Relaxed structures from a DFT study of Sr on Mo's site in MoS2 (P63/mmc)

They can include metastable forms and reference structures, such as a clean host or a free molecule. Learned potentials proposed many of the starting structures, and made any amorphous part.

A periodic cell (Mo17S36Sr, charge -2), relaxed in r2SCAN+rVV10:
54
Lattice="9.5196 0 0 4.7598 8.2442 0 0 0 12.4361" pbc="T T T"
S 1.822 0.78 1.464
S 7.683 0.773 1.45
S 4.753 0.907 1.534
S 9.519 3.937 1.473
S 7.965 6.429 1.526
S 11.087 6.415 1.53
S 3.177 3.669 1.576
S 6.37 3.659 1.576
S 4.763 6.445 1.577
Mo 3.231 1.795 3.104
Mo 6.269 1.792 3.105
Sr 9.497 1.812 3.101
Mo 4.772 4.591 3.105
Mo 7.945 4.68 3.106
Mo 11.1 4.654 3.106
Mo 6.442 7.287 3.103
Mo 9.517 7.326 3.105
Mo 12.611 7.279 3.104
S 3.178 3.668 4.635
S 6.369 3.658 4.634
S 4.765 6.445 4.632
S 1.821 0.779 4.739
S 4.753 0.906 4.677
S 9.519 3.931 4.739
S 7.963 6.43 4.684
S 11.089 6.414 4.68
S 7.687 0.773 4.757
S 3.174 1.833 7.768
S 6.346 1.832 7.768
S 9.52 1.832 7.768
S 4.76 4.581 7.767
S 7.932 4.581 7.768
S 11.106 4.581 7.766
S 6.346 7.328 7.769
S 9.52 7.33 7.768
S 12.692 7.329 7.767
Mo 1.593 0.919 9.325
Mo 4.764 0.921 9.324
Mo 7.936 0.919 9.325
Mo 3.178 3.668 9.325
Mo 6.35 3.668 9.325
Mo 9.524 3.67 9.324
Mo 4.763 6.416 9.324
Mo 7.936 6.416 9.325
Mo 11.111 6.415 9.325
S 3.174 1.831 10.883
S 6.346 1.831 10.882
S 9.52 1.833 10.881
S 4.76 4.58 10.883
S 7.932 4.58 10.88
S 11.108 4.581 10.881
S 6.346 7.328 10.882
S 9.521 7.328 10.882
S 12.692 7.328 10.881

A periodic cell (Mo17S36Sr, charge -2, atomic moments summing to 1.7 μB), relaxed in r2SCAN+rVV10:
54
Lattice="9.5196 0 0 4.7598 8.2442 0 0 0 12.4361" pbc="T T T"
S 1.822 0.781 1.438
S 7.727 0.8 1.448
S 9.519 3.945 1.44
S 4.773 0.896 1.513
S 7.953 6.429 1.528
S 11.095 6.441 1.516
S 3.134 3.644 1.584
S 6.361 3.658 1.577
S 4.76 6.424 1.576
Mo 3.26 1.751 3.106
Mo 6.272 1.784 3.105
Sr 9.538 1.845 3.103
Mo 4.75 4.572 3.105
Mo 7.927 4.68 3.106
Mo 11.08 4.699 3.105
Mo 6.42 7.273 3.105
Mo 9.525 7.335 3.106
Mo 12.621 7.286 3.106
S 3.134 3.644 4.627
S 6.361 3.657 4.633
S 4.76 6.424 4.636
S 4.774 0.894 4.699
S 7.952 6.429 4.683
S 11.095 6.439 4.695
S 1.821 0.782 4.769
S 7.73 0.799 4.761
S 9.519 3.942 4.771
S 3.175 1.833 7.769
S 6.346 1.833 7.769
S 9.52 1.833 7.766
S 4.759 4.58 7.763
S 7.929 4.58 7.769
S 11.108 4.581 7.768
S 6.344 7.327 7.77
S 9.519 7.329 7.768
S 12.693 7.329 7.767
Mo 1.59 0.919 9.324
Mo 4.763 0.92 9.325
Mo 7.936 0.919 9.324
Mo 3.178 3.668 9.324
Mo 6.346 3.667 9.324
Mo 9.522 3.668 9.324
Mo 4.761 6.412 9.324
Mo 7.934 6.414 9.324
Mo 11.11 6.415 9.323
S 3.174 1.832 10.881
S 6.347 1.832 10.881
S 9.52 1.833 10.882
S 4.759 4.579 10.885
S 7.93 4.579 10.878
S 11.108 4.581 10.879
S 6.344 7.326 10.879
S 9.52 7.327 10.88
S 12.693 7.327 10.879

A periodic cell (Mo17S36Sr), relaxed in r2SCAN+rVV10:
54
Lattice="9.5196 0 0 4.7598 8.2442 0 0 0 12.4361" pbc="T T T"
S 1.944 0.675 1.4
S 7.636 0.743 1.404
S 9.495 4.1 1.404
S 4.766 0.885 1.537
S 7.975 6.439 1.539
S 11.083 6.438 1.539
S 3.068 3.603 1.62
S 6.341 3.657 1.581
S 4.75 6.4 1.579
Sr 9.573 1.866 2.773
Mo 6.274 1.777 3.113
Mo 4.721 4.551 3.124
Mo 7.906 4.695 3.092
Mo 6.426 7.245 3.088
Mo 9.531 7.336 3.142
Mo 12.619 7.288 3.111
Mo 3.277 1.72 3.161
Mo 11.064 4.727 3.158
S 6.359 3.659 4.64
S 4.762 6.417 4.64
S 1.762 0.808 4.687
S 4.805 0.893 4.741
S 7.832 0.856 4.656
S 3.111 3.629 4.67
S 9.517 3.876 4.692
S 7.944 6.42 4.722
S 11.111 6.463 4.737
S 3.171 1.827 7.759
S 6.348 1.829 7.76
S 9.52 1.831 7.763
S 4.757 4.578 7.753
S 7.933 4.577 7.76
S 11.102 4.579 7.758
S 6.345 7.33 7.762
S 9.52 7.328 7.76
S 12.692 7.33 7.759
Mo 1.589 0.918 9.319
Mo 4.763 0.919 9.312
Mo 7.937 0.918 9.318
Mo 3.177 3.666 9.307
Mo 6.346 3.666 9.31
Mo 9.522 3.668 9.316
Mo 4.761 6.412 9.308
Mo 7.935 6.414 9.311
Mo 11.11 6.414 9.311
S 3.177 1.835 10.864
S 6.343 1.833 10.866
S 9.519 1.833 10.877
S 4.757 4.577 10.865
S 7.925 4.581 10.862
S 11.112 4.581 10.863
S 6.343 7.319 10.864
S 9.52 7.326 10.866
S 12.693 7.322 10.865

A periodic cell (Mo17S36Sr, charge -1, atomic moments summing to 0.9 μB), relaxed in r2SCAN+rVV10:
54
Lattice="9.5196 0 0 4.7598 8.2442 0 0 0 12.4361" pbc="T T T"
S 1.824 0.77 1.455
S 7.713 0.79 1.458
S 4.764 0.899 1.522
S 9.514 3.957 1.457
S 7.959 6.432 1.516
S 11.092 6.432 1.524
S 3.144 3.65 1.578
S 6.37 3.654 1.577
S 4.761 6.428 1.573
Mo 3.248 1.761 3.105
Mo 6.272 1.777 3.106
Sr 9.528 1.846 3.102
Mo 4.759 4.575 3.106
Mo 7.932 4.701 3.107
Mo 11.085 4.685 3.106
Mo 6.434 7.271 3.103
Mo 9.52 7.331 3.106
Mo 12.617 7.286 3.105
S 3.145 3.649 4.633
S 6.369 3.653 4.634
S 4.762 6.429 4.637
S 4.764 0.898 4.69
S 7.958 6.433 4.695
S 11.093 6.431 4.687
S 1.823 0.771 4.751
S 7.716 0.791 4.75
S 9.514 3.953 4.756
S 3.174 1.833 7.77
S 6.345 1.832 7.77
S 9.52 1.832 7.767
S 4.759 4.58 7.766
S 7.93 4.58 7.771
S 11.108 4.581 7.769
S 6.345 7.327 7.772
S 9.52 7.33 7.769
S 12.693 7.328 7.769
Mo 1.59 0.919 9.325
Mo 4.763 0.92 9.324
Mo 7.936 0.919 9.324
Mo 3.178 3.667 9.324
Mo 6.347 3.667 9.324
Mo 9.523 3.668 9.323
Mo 4.762 6.413 9.323
Mo 7.935 6.415 9.324
Mo 11.11 6.415 9.324
S 3.174 1.833 10.879
S 6.346 1.832 10.879
S 9.519 1.833 10.881
S 4.759 4.579 10.882
S 7.931 4.58 10.876
S 11.108 4.581 10.877
S 6.345 7.325 10.878
S 9.52 7.328 10.879
S 12.693 7.327 10.878

A periodic cell (Mo17S36Sr, charge -1, atomic moments summing to 2.5 μB), relaxed in r2SCAN+rVV10:
54
Lattice="9.5196 0 0 4.7598 8.2442 0 0 0 12.4361" pbc="T T T"
S 1.816 0.786 1.44
S 7.711 0.79 1.435
S 9.52 3.934 1.442
S 4.765 0.898 1.524
S 7.954 6.427 1.529
S 11.091 6.43 1.524
S 3.158 3.657 1.574
S 6.368 3.656 1.575
S 4.761 6.439 1.577
Mo 3.244 1.774 3.106
Mo 6.269 1.775 3.106
Sr 9.516 1.83 3.103
Mo 4.759 4.58 3.106
Mo 7.946 4.673 3.106
Mo 11.091 4.671 3.105
Mo 6.434 7.293 3.105
Mo 9.522 7.331 3.106
Mo 12.603 7.29 3.105
S 3.158 3.657 4.638
S 6.368 3.655 4.635
S 4.762 6.438 4.634
S 4.766 0.897 4.688
S 7.954 6.426 4.682
S 11.092 6.428 4.687
S 1.815 0.786 4.769
S 7.714 0.79 4.775
S 9.52 3.93 4.768
S 3.175 1.833 7.771
S 6.345 1.833 7.771
S 9.52 1.832 7.767
S 4.76 4.581 7.765
S 7.93 4.58 7.77
S 11.108 4.58 7.769
S 6.345 7.327 7.771
S 9.518 7.328 7.77
S 12.694 7.328 7.769
Mo 1.59 0.919 9.325
Mo 4.763 0.92 9.325
Mo 7.937 0.92 9.324
Mo 3.179 3.669 9.324
Mo 6.347 3.668 9.324
Mo 9.523 3.668 9.323
Mo 4.762 6.413 9.324
Mo 7.934 6.415 9.324
Mo 11.11 6.415 9.323
S 3.174 1.833 10.879
S 6.347 1.833 10.879
S 9.52 1.833 10.881
S 4.76 4.58 10.882
S 7.931 4.58 10.876
S 11.108 4.581 10.877
S 6.345 7.326 10.878
S 9.519 7.327 10.878
S 12.693 7.327 10.877

A periodic cell (Mo17S36Sr, charge -4), relaxed in r2SCAN+rVV10:
54
Lattice="9.5196 0 0 4.7598 8.2442 0 0 0 12.4361" pbc="T T T"
S 7.716 0.795 1.441
S 1.773 0.796 1.456
S 4.748 0.896 1.525
S 9.506 3.889 1.455
S 7.929 6.415 1.547
S 11.081 6.42 1.53
S 3.144 3.649 1.587
S 6.341 3.651 1.579
S 4.746 6.422 1.589
Mo 3.23 1.771 3.116
Mo 6.252 1.785 3.111
Sr 9.49 1.813 3.143
Mo 4.744 4.573 3.115
Mo 7.922 4.647 3.111
Mo 11.078 4.659 3.113
Mo 6.397 7.284 3.119
Mo 9.506 7.323 3.112
Mo 12.605 7.27 3.119
S 3.143 3.649 4.642
S 6.347 3.65 4.641
S 4.752 0.891 4.699
S 4.745 6.418 4.65
S 7.933 6.413 4.678
S 11.078 6.417 4.696
S 1.792 0.785 4.796
S 7.697 0.78 4.808
S 9.506 3.909 4.788
S 3.177 1.833 7.771
S 6.346 1.831 7.768
S 9.521 1.834 7.764
S 4.764 4.585 7.758
S 7.929 4.579 7.772
S 11.109 4.581 7.771
S 6.34 7.325 7.771
S 9.521 7.331 7.766
S 12.695 7.333 7.764
Mo 1.588 0.917 9.326
Mo 4.765 0.917 9.331
Mo 7.939 0.92 9.328
Mo 3.185 3.671 9.329
Mo 6.343 3.662 9.328
Mo 9.522 3.666 9.33
Mo 4.757 6.413 9.33
Mo 7.935 6.418 9.329
Mo 11.111 6.419 9.327
S 3.174 1.833 10.889
S 6.351 1.83 10.894
S 9.522 1.832 10.892
S 4.766 4.582 10.899
S 7.927 4.579 10.884
S 11.109 4.582 10.884
S 6.342 7.328 10.887
S 9.522 7.329 10.891
S 12.694 7.33 10.888

A periodic cell (Mo17S36Sr, charge -3, atomic moments summing to 0.8 μB), relaxed in r2SCAN+rVV10:
54
Lattice="9.5196 0 0 4.7598 8.2442 0 0 0 12.4361" pbc="T T T"
S 1.814 0.789 1.449
S 7.697 0.783 1.436
S 4.758 0.904 1.524
S 9.521 3.926 1.454
S 7.96 6.428 1.531
S 11.089 6.421 1.525
S 3.171 3.665 1.578
S 6.368 3.66 1.576
S 4.764 6.441 1.58
Mo 3.238 1.789 3.105
Mo 6.266 1.791 3.104
Sr 9.501 1.816 3.103
Mo 4.768 4.588 3.105
Mo 7.943 4.672 3.104
Mo 11.098 4.659 3.105
Mo 6.432 7.289 3.105
Mo 9.519 7.329 3.105
Mo 12.613 7.279 3.106
S 3.171 3.665 4.631
S 6.368 3.659 4.63
S 4.765 6.44 4.633
S 4.759 0.903 4.686
S 7.959 6.428 4.679
S 11.09 6.419 4.685
S 1.814 0.788 4.759
S 7.7 0.782 4.772
S 9.521 3.922 4.755
S 3.175 1.832 7.766
S 6.346 1.831 7.766
S 9.52 1.833 7.765
S 4.76 4.582 7.762
S 7.931 4.58 7.766
S 11.106 4.581 7.765
S 6.344 7.328 7.767
S 9.52 7.33 7.765
S 12.693 7.331 7.763
Mo 1.592 0.919 9.324
Mo 4.764 0.921 9.325
Mo 7.937 0.92 9.325
Mo 3.179 3.669 9.325
Mo 6.348 3.667 9.324
Mo 9.524 3.67 9.325
Mo 4.762 6.415 9.325
Mo 7.936 6.416 9.325
Mo 11.112 6.416 9.324
S 3.174 1.831 10.885
S 6.348 1.83 10.886
S 9.52 1.832 10.884
S 4.762 4.58 10.887
S 7.931 4.579 10.881
S 11.107 4.581 10.882
S 6.345 7.328 10.883
S 9.521 7.328 10.884
S 12.692 7.329 10.883

A periodic cell (Mo37S76Sr, charge -2), relaxed in r2SCAN+rVV10:
114
Lattice="-11.1062 -8.2442 0 1.5866 -13.7404 0 -3.1732 -5.4962 12.4361" pbc="T T T"
S -9.512 -17.978 1.492
S -4.794 -15.605 1.546
S -1.672 -15.643 1.547
S -7.911 -15.447 1.546
S -0.277 -12.983 1.486
S -3.263 -12.863 1.546
S -9.52 -12.756 1.544
S -6.334 -12.817 1.535
S -7.825 -10.135 1.544
S -4.691 -10.087 1.546
S -9.214 -7.486 1.494
S -6.215 -7.366 1.543
S -0.006 -7.194 1.543
S -1.592 -4.525 1.549
S -6.384 -18.344 1.587
S -1.527 -10.09 1.585
S -11.1 -10.012 1.585
S -3.113 -7.325 1.55
S -4.781 -4.608 1.55
Mo -6.194 -20.227 3.108
Sr -9.512 -20.143 3.105
Mo -4.786 -17.429 3.109
Mo -7.928 -17.241 3.108
Mo -3.234 -14.695 3.109
Mo -0.125 -14.723 3.108
Mo -9.514 -14.556 3.109
Mo -6.331 -14.613 3.109
Mo -1.706 -11.974 3.108
Mo -11.106 -11.851 3.108
Mo -7.892 -11.92 3.108
Mo -4.778 -11.915 3.108
Mo -9.372 -9.228 3.108
Mo -6.254 -9.19 3.108
Mo -3.115 -9.162 3.109
Mo 0.009 -8.989 3.108
Mo -4.692 -6.434 3.109
Mo -1.573 -6.337 3.109
Mo -3.216 -3.689 3.109
S -6.384 -18.344 4.63
S -1.527 -10.091 4.631
S -11.1 -10.012 4.631
S -7.63 -21.226 4.721
S -3.194 -18.349 4.668
S -9.512 -17.981 4.722
S -4.794 -15.605 4.672
S -1.671 -15.643 4.67
S -11.112 -15.439 4.674
S -7.911 -15.448 4.671
S -0.276 -12.982 4.729
S -3.263 -12.863 4.671
S -9.52 -12.756 4.672
S -6.334 -12.816 4.682
S -7.825 -10.135 4.673
S -4.691 -10.087 4.671
S -6.216 -7.366 4.674
S -3.113 -7.326 4.668
S -1.592 -4.525 4.668
S -11.109 -22.906 7.769
S -9.519 -20.153 7.756
S -6.34 -20.15 7.768
S -11.11 -17.4 7.766
S -7.928 -17.401 7.766
S -4.756 -17.406 7.775
S -1.587 -17.406 7.782
S -12.694 -14.652 7.776
S -9.52 -14.655 7.77
S -6.344 -14.656 7.772
S -3.171 -14.658 7.772
S -11.109 -11.91 7.773
S -7.934 -11.91 7.771
S -4.761 -11.908 7.77
S -1.591 -11.906 7.765
S -9.52 -9.165 7.766
S -6.346 -9.159 7.768
S -3.173 -9.158 7.769
S -4.758 -6.409 7.776
Mo -9.52 -23.817 9.326
Mo -11.107 -21.069 9.317
Mo -7.932 -21.07 9.318
Mo -12.694 -18.321 9.325
Mo -9.52 -18.32 9.316
Mo -6.346 -18.321 9.327
Mo -3.174 -18.323 9.339
Mo -11.107 -15.573 9.327
Mo -7.933 -15.572 9.327
Mo -4.76 -15.573 9.328
Mo -1.587 -15.572 9.335
Mo -12.692 -12.825 9.338
Mo -9.52 -12.825 9.328
Mo -6.347 -12.825 9.328
Mo -3.174 -12.824 9.326
Mo -7.934 -10.078 9.325
Mo -4.761 -10.077 9.326
Mo -6.346 -7.33 9.328
Mo -3.174 -7.33 9.329
S -11.102 -22.894 10.882
S -7.933 -22.898 10.88
S -12.69 -20.153 10.88
S -9.519 -20.152 10.871
S -6.348 -20.153 10.882
S -11.104 -17.408 10.878
S -7.936 -17.406 10.879
S -4.764 -17.403 10.889
S -1.586 -17.403 10.898
S -12.691 -14.661 10.889
S -9.519 -14.657 10.885
S -6.346 -14.656 10.885
S -3.176 -14.652 10.886
S -11.101 -11.905 10.888
S -7.932 -11.907 10.884
S -4.76 -11.906 10.883
S -6.348 -9.162 10.883
S -3.173 -9.161 10.885
S -4.761 -6.417 10.89

A periodic cell (Mo37S76Sr), relaxed in r2SCAN+rVV10:
114
Lattice="-11.1062 -8.2442 0 1.5866 -13.7404 0 -3.1732 -5.4962 12.4361" pbc="T T T"
S -9.54 -17.811 1.413
S -0.342 -13.019 1.419
S -9.091 -7.591 1.414
S -6.455 -18.386 1.629
S -1.689 -15.658 1.563
S -4.807 -15.624 1.569
S -7.918 -15.421 1.567
S -3.286 -12.874 1.562
S -9.531 -12.765 1.573
S -6.336 -12.834 1.575
S -7.812 -10.184 1.572
S -4.705 -10.102 1.564
S -1.552 -10.075 1.571
S -11.101 -10.043 1.573
S -6.197 -7.387 1.568
S -3.134 -7.323 1.581
S -0.039 -7.159 1.558
S -4.806 -4.607 1.578
S -1.616 -4.535 1.571
Sr -9.45 -20.107 2.76
Mo -6.179 -20.288 3.144
Mo -4.809 -17.44 3.14
Mo -7.967 -17.188 3.146
Mo -3.242 -14.704 3.127
Mo -0.117 -14.703 3.091
Mo -9.53 -14.561 3.138
Mo -6.333 -14.636 3.148
Mo -1.688 -11.977 3.091
Mo -11.129 -11.862 3.127
Mo -7.903 -11.938 3.148
Mo -4.775 -11.918 3.139
Mo -9.391 -9.256 3.09
Mo -6.257 -9.205 3.136
Mo -3.136 -9.173 3.125
Mo -0.026 -8.983 3.086
Mo -4.712 -6.426 3.145
Mo -1.589 -6.343 3.142
Mo -3.225 -3.692 3.137
S -0.148 -12.907 4.622
S -1.53 -10.091 4.633
S -11.107 -10.016 4.635
S -7.715 -21.183 4.663
S -6.431 -18.371 4.654
S -3.212 -18.339 4.701
S -9.515 -18.065 4.664
S -4.79 -15.62 4.707
S -1.653 -15.62 4.682
S -11.126 -15.472 4.702
S -7.931 -15.437 4.72
S -3.231 -12.864 4.684
S -9.545 -12.761 4.703
S -6.33 -12.827 4.713
S -7.858 -10.13 4.693
S -4.696 -10.099 4.704
S -6.216 -7.388 4.714
S -3.13 -7.336 4.694
S -1.608 -4.531 4.699
S -11.109 -22.901 7.768
S -6.342 -20.153 7.768
S -9.517 -20.15 7.761
S -11.106 -17.4 7.768
S -7.932 -17.399 7.767
S -4.756 -17.406 7.775
S -1.585 -17.403 7.786
S -9.518 -14.653 7.775
S -6.345 -14.653 7.773
S -3.169 -14.655 7.773
S -12.693 -14.649 7.777
S -11.108 -11.909 7.775
S -7.932 -11.908 7.775
S -4.759 -11.906 7.773
S -1.588 -11.905 7.765
S -9.516 -9.16 7.767
S -6.346 -9.159 7.774
S -3.172 -9.158 7.771
S -4.758 -6.407 7.777
Mo -9.518 -23.814 9.322
Mo -11.105 -21.066 9.319
Mo -7.932 -21.069 9.321
Mo -12.693 -18.319 9.324
Mo -9.519 -18.319 9.319
Mo -6.347 -18.32 9.323
Mo -3.173 -18.32 9.339
Mo -11.106 -15.572 9.327
Mo -7.932 -15.571 9.328
Mo -4.76 -15.571 9.325
Mo -1.586 -15.569 9.335
Mo -12.691 -12.823 9.34
Mo -9.518 -12.823 9.33
Mo -6.345 -12.823 9.329
Mo -3.173 -12.822 9.326
Mo -7.933 -10.076 9.328
Mo -4.76 -10.075 9.328
Mo -6.346 -7.328 9.328
Mo -3.173 -7.329 9.327
S -11.097 -22.892 10.878
S -7.934 -22.897 10.881
S -12.689 -20.15 10.879
S -6.348 -20.151 10.88
S -9.518 -20.149 10.874
S -11.104 -17.405 10.878
S -7.934 -17.404 10.878
S -4.767 -17.4 10.882
S -1.585 -17.4 10.899
S -12.692 -14.663 10.885
S -9.518 -14.656 10.884
S -6.344 -14.655 10.884
S -3.178 -14.65 10.881
S -11.098 -11.899 10.884
S -7.93 -11.905 10.885
S -4.758 -11.905 10.883
S -6.347 -9.159 10.884
S -3.172 -9.159 10.883
S -4.76 -6.418 10.885

A periodic cell (Mo37S76Sr, charge -1, atomic moments summing to 0.9 μB), relaxed in r2SCAN+rVV10:
114
Lattice="-11.1062 -8.2442 0 1.5866 -13.7404 0 -3.1732 -5.4962 12.4361" pbc="T T T"
S -9.517 -17.957 1.471
S -4.802 -15.618 1.542
S -1.682 -15.649 1.55
S -7.918 -15.447 1.539
S -0.285 -12.992 1.482
S -3.279 -12.875 1.541
S -9.531 -12.763 1.543
S -6.343 -12.822 1.538
S -7.843 -10.143 1.548
S -4.697 -10.093 1.541
S -9.233 -7.493 1.488
S -6.228 -7.378 1.544
S -3.129 -7.342 1.55
S -0.016 -7.194 1.54
S -4.792 -4.617 1.548
S -6.4 -18.354 1.587
S -1.521 -10.106 1.59
S -11.113 -10.032 1.58
S -1.605 -4.538 1.55
Mo -6.209 -20.248 3.109
Sr -9.523 -20.122 3.105
Mo -4.794 -17.44 3.109
Mo -7.929 -17.225 3.108
Mo -3.249 -14.703 3.109
Mo -0.126 -14.734 3.108
Mo -9.52 -14.561 3.109
Mo -6.337 -14.623 3.109
Mo -1.72 -12.009 3.109
Mo -11.12 -11.867 3.108
Mo -7.906 -11.929 3.109
Mo -4.785 -11.915 3.109
Mo -9.397 -9.237 3.109
Mo -6.265 -9.202 3.109
Mo -3.124 -9.176 3.109
Mo 0.01 -8.976 3.108
Mo -4.709 -6.442 3.109
Mo -1.593 -6.351 3.109
Mo -3.228 -3.695 3.109
S -6.4 -18.355 4.631
S -1.521 -10.106 4.627
S -11.114 -10.032 4.637
S -7.649 -21.233 4.727
S -3.205 -18.357 4.67
S -9.517 -17.96 4.744
S -4.802 -15.619 4.676
S -1.681 -15.649 4.668
S -11.122 -15.439 4.677
S -7.918 -15.448 4.678
S -0.283 -12.991 4.734
S -3.279 -12.876 4.677
S -9.532 -12.763 4.675
S -6.343 -12.822 4.679
S -7.843 -10.143 4.669
S -4.697 -10.094 4.677
S -6.229 -7.377 4.675
S -3.129 -7.342 4.669
S -1.605 -4.538 4.668
S -11.108 -22.906 7.77
S -9.518 -20.152 7.755
S -6.339 -20.149 7.766
S -11.11 -17.398 7.766
S -7.926 -17.399 7.765
S -4.754 -17.405 7.774
S -1.585 -17.404 7.784
S -12.693 -14.65 7.778
S -9.519 -14.653 7.772
S -6.342 -14.655 7.773
S -3.169 -14.657 7.774
S -11.108 -11.909 7.776
S -7.933 -11.909 7.772
S -4.76 -11.907 7.771
S -1.591 -11.905 7.766
S -9.519 -9.165 7.766
S -6.345 -9.159 7.769
S -3.172 -9.157 7.77
S -4.756 -6.407 7.776
Mo -9.518 -23.816 9.327
Mo -11.106 -21.068 9.316
Mo -7.931 -21.069 9.316
Mo -12.694 -18.32 9.324
Mo -9.519 -18.319 9.314
Mo -6.345 -18.32 9.325
Mo -3.173 -18.321 9.339
Mo -11.106 -15.572 9.328
Mo -7.932 -15.572 9.326
Mo -4.759 -15.572 9.328
Mo -1.586 -15.571 9.336
Mo -12.692 -12.824 9.34
Mo -9.519 -12.824 9.329
Mo -6.346 -12.824 9.328
Mo -3.173 -12.823 9.326
Mo -7.933 -10.077 9.325
Mo -4.76 -10.075 9.325
Mo -6.345 -7.328 9.326
Mo -3.173 -7.329 9.329
S -11.1 -22.892 10.882
S -7.931 -22.896 10.879
S -12.689 -20.151 10.878
S -6.348 -20.153 10.879
S -9.517 -20.15 10.869
S -11.103 -17.407 10.876
S -7.935 -17.405 10.876
S -4.764 -17.402 10.887
S -1.585 -17.402 10.899
S -12.69 -14.661 10.889
S -9.518 -14.656 10.884
S -6.345 -14.656 10.884
S -3.175 -14.651 10.886
S -11.1 -11.904 10.889
S -7.931 -11.906 10.883
S -4.759 -11.905 10.882
S -6.347 -9.16 10.881
S -3.172 -9.161 10.883
S -4.76 -6.417 10.889

A periodic cell (Mo37S76Sr, charge -3, atomic moments summing to 0.8 μB), relaxed in r2SCAN+rVV10:
114
Lattice="-11.1062 -8.2442 0 1.5866 -13.7404 0 -3.1732 -5.4962 12.4361" pbc="T T T"
S -9.52 -18.001 1.472
S -4.803 -15.607 1.547
S -1.675 -15.639 1.545
S -7.926 -15.466 1.544
S -0.274 -12.982 1.469
S -3.262 -12.868 1.543
S -9.529 -12.764 1.546
S -6.345 -12.822 1.537
S -7.845 -10.131 1.542
S -4.705 -10.094 1.547
S -9.239 -7.484 1.472
S -6.239 -7.371 1.543
S -0.011 -7.213 1.542
S -6.39 -18.349 1.587
S -1.538 -10.097 1.587
S -11.11 -10.019 1.587
S -3.126 -7.333 1.551
S -4.789 -4.614 1.551
S -1.6 -4.535 1.551
Sr -9.52 -20.15 3.107
Mo -6.211 -20.224 3.108
Mo -4.792 -17.432 3.108
Mo -7.931 -17.257 3.108
Mo -3.238 -14.697 3.108
Mo -0.126 -14.729 3.109
Mo -9.524 -14.57 3.108
Mo -6.347 -14.621 3.109
Mo -1.712 -11.974 3.108
Mo -11.115 -11.861 3.109
Mo -7.903 -11.92 3.108
Mo -4.784 -11.925 3.108
Mo -9.393 -9.233 3.108
Mo -6.272 -9.194 3.108
Mo -3.129 -9.169 3.108
Mo -0.005 -9.006 3.108
Mo -4.707 -6.443 3.109
Mo -1.58 -6.35 3.109
Mo -3.224 -3.69 3.109
S -6.39 -18.349 4.63
S -1.538 -10.097 4.63
S -11.11 -10.02 4.63
S -7.654 -21.224 4.744
S -3.202 -18.354 4.666
S -9.52 -18.002 4.743
S -4.802 -15.607 4.67
S -1.674 -15.64 4.672
S -11.117 -15.458 4.675
S -7.927 -15.466 4.672
S -0.273 -12.981 4.747
S -3.262 -12.868 4.674
S -9.529 -12.765 4.671
S -6.345 -12.822 4.68
S -7.844 -10.131 4.675
S -4.704 -10.094 4.67
S -6.239 -7.371 4.675
S -3.125 -7.334 4.667
S -1.601 -4.535 4.666
S -11.107 -22.904 7.768
S -9.519 -20.152 7.757
S -6.341 -20.149 7.767
S -11.11 -17.401 7.766
S -7.928 -17.402 7.766
S -4.756 -17.405 7.772
S -1.586 -17.405 7.779
S -12.693 -14.652 7.774
S -9.52 -14.655 7.769
S -6.344 -14.656 7.77
S -3.17 -14.657 7.771
S -11.108 -11.909 7.771
S -7.933 -11.909 7.77
S -4.76 -11.907 7.77
S -1.589 -11.906 7.766
S -9.52 -9.163 7.766
S -6.346 -9.159 7.768
S -3.172 -9.159 7.767
S -4.758 -6.409 7.773
Mo -9.519 -23.817 9.327
Mo -11.106 -21.069 9.319
Mo -7.931 -21.069 9.318
Mo -12.694 -18.321 9.326
Mo -9.52 -18.32 9.318
Mo -6.345 -18.32 9.328
Mo -3.173 -18.321 9.336
Mo -11.106 -15.573 9.327
Mo -7.933 -15.572 9.325
Mo -4.759 -15.572 9.327
Mo -1.586 -15.572 9.334
Mo -12.692 -12.825 9.336
Mo -9.52 -12.825 9.328
Mo -6.346 -12.825 9.327
Mo -3.173 -12.824 9.326
Mo -7.933 -10.077 9.325
Mo -4.76 -10.076 9.326
Mo -6.346 -7.328 9.327
Mo -3.173 -7.329 9.327
S -11.102 -22.896 10.884
S -7.932 -22.898 10.882
S -12.69 -20.153 10.883
S -9.518 -20.152 10.874
S -6.347 -20.153 10.883
S -11.104 -17.407 10.88
S -7.935 -17.404 10.88
S -4.762 -17.401 10.888
S -1.586 -17.403 10.896
S -12.692 -14.66 10.887
S -9.519 -14.657 10.885
S -6.346 -14.656 10.886
S -3.175 -14.653 10.887
S -11.102 -11.905 10.888
S -7.931 -11.907 10.884
S -4.759 -11.907 10.883
S -6.347 -9.161 10.883
S -3.173 -9.16 10.886
S -4.759 -6.416 10.889

A periodic cell (Mo17S36Sr), relaxed in HSE06:
54
Lattice="9.5196 0 0 4.7598 8.2442 0 0 0 12.4361" pbc="T T T"
S 1.961 0.665 1.427
S 7.616 0.73 1.431
S 9.494 4.122 1.429
S 4.768 0.88 1.552
S 3.067 3.603 1.643
S 6.341 3.656 1.603
S 4.75 6.398 1.601
S 7.978 6.441 1.552
S 11.079 6.442 1.553
Sr 9.568 1.863 2.773
Mo 6.264 1.773 3.114
Mo 4.722 4.55 3.124
Mo 7.899 4.708 3.094
Mo 6.432 7.231 3.091
Mo 9.529 7.335 3.142
Mo 12.611 7.279 3.111
Mo 3.287 1.713 3.158
Mo 11.065 4.74 3.154
S 7.817 0.847 4.629
S 3.106 3.626 4.643
S 6.359 3.658 4.619
S 4.761 6.415 4.619
S 1.776 0.799 4.662
S 4.802 0.887 4.726
S 9.516 3.894 4.667
S 7.947 6.423 4.708
S 11.106 6.464 4.722
S 3.172 1.828 7.779
S 6.349 1.829 7.779
S 9.52 1.832 7.784
S 4.759 4.579 7.774
S 7.934 4.578 7.78
S 11.103 4.58 7.778
S 6.346 7.33 7.781
S 9.521 7.329 7.78
S 12.693 7.331 7.779
Mo 1.591 0.919 9.318
Mo 4.765 0.92 9.312
Mo 7.938 0.919 9.318
Mo 3.177 3.667 9.308
Mo 6.348 3.667 9.31
Mo 9.523 3.669 9.316
Mo 4.763 6.413 9.309
Mo 7.936 6.415 9.312
Mo 11.111 6.415 9.311
S 3.178 1.835 10.845
S 6.344 1.834 10.847
S 4.758 4.578 10.845
S 7.927 4.581 10.844
S 11.112 4.582 10.844
S 6.344 7.321 10.845
S 9.521 7.327 10.845
S 12.694 7.323 10.845
S 9.52 1.833 10.855
